Relaxed structures: LaCo2B2

Films of LaCo2B2 with (100) faces were cut to different thicknesses. Each has the bulk's composition, and bare surfaces. The in-plane lattice was held at the bulk's, and all atoms relaxed.

LaCo2B2 (I4/mmm), relaxed in LDA (CP2K):
{"group": "I4/mmm", "cell": {"a": 3.532, "c": 10.136}, "sites": [["B", "4e", 0, 0, 0.3324], ["Co", "4d", 0, 0.5, 0.25], ["La", "2a", 0, 0, 0]]}

The (100) surface of LaCo2B2 (I4/mmm), 7.1 Å film, relaxed in r2SCAN (VASP):
20
Lattice="10.2563 0 0 0 3.5829 0 0 0 18.3478" pbc="T T F"
La 5.128 1.791 6.391
B 2.239 1.791 6.568
B 8.017 1.791 6.568
Co 2.832 0 6.754
Co 7.424 0 6.754
La 0 0 7.892
Co 2.781 1.791 8.407
Co 7.475 1.791 8.407
B 3.679 0 8.504
B 6.578 0 8.504
B 1.45 1.791 9.844
B 8.807 1.791 9.844
Co 2.347 0 9.941
Co 7.909 0 9.941
La 5.128 1.791 10.455
Co 2.296 1.791 11.594
Co 7.96 1.791 11.594
B 2.889 0 11.779
B 7.367 0 11.779
La 0 0 11.957

The (100) surface of LaCo2B2 (I4/mmm), 7.1 Å film, relaxed in LDA (CP2K):
20
Lattice="10.1355 0 0 0 3.5321 0 0 0 18.3478" pbc="T T F"
La 5.068 1.766 6.43
B 2.203 1.766 6.624
B 7.933 1.766 6.624
Co 2.823 0 6.793
Co 7.313 0 6.793
La 0 0 7.877
Co 2.764 1.766 8.434
Co 7.372 1.766 8.434
B 3.679 0 8.528
B 6.457 0 8.528
B 1.389 1.766 9.82
B 8.746 1.766 9.82
Co 2.304 0 9.914
Co 7.832 0 9.914
La 5.068 1.766 10.471
Co 2.245 1.766 11.555
Co 7.891 1.766 11.555
B 2.865 0 11.724
B 7.27 0 11.724
La 0 0 11.917
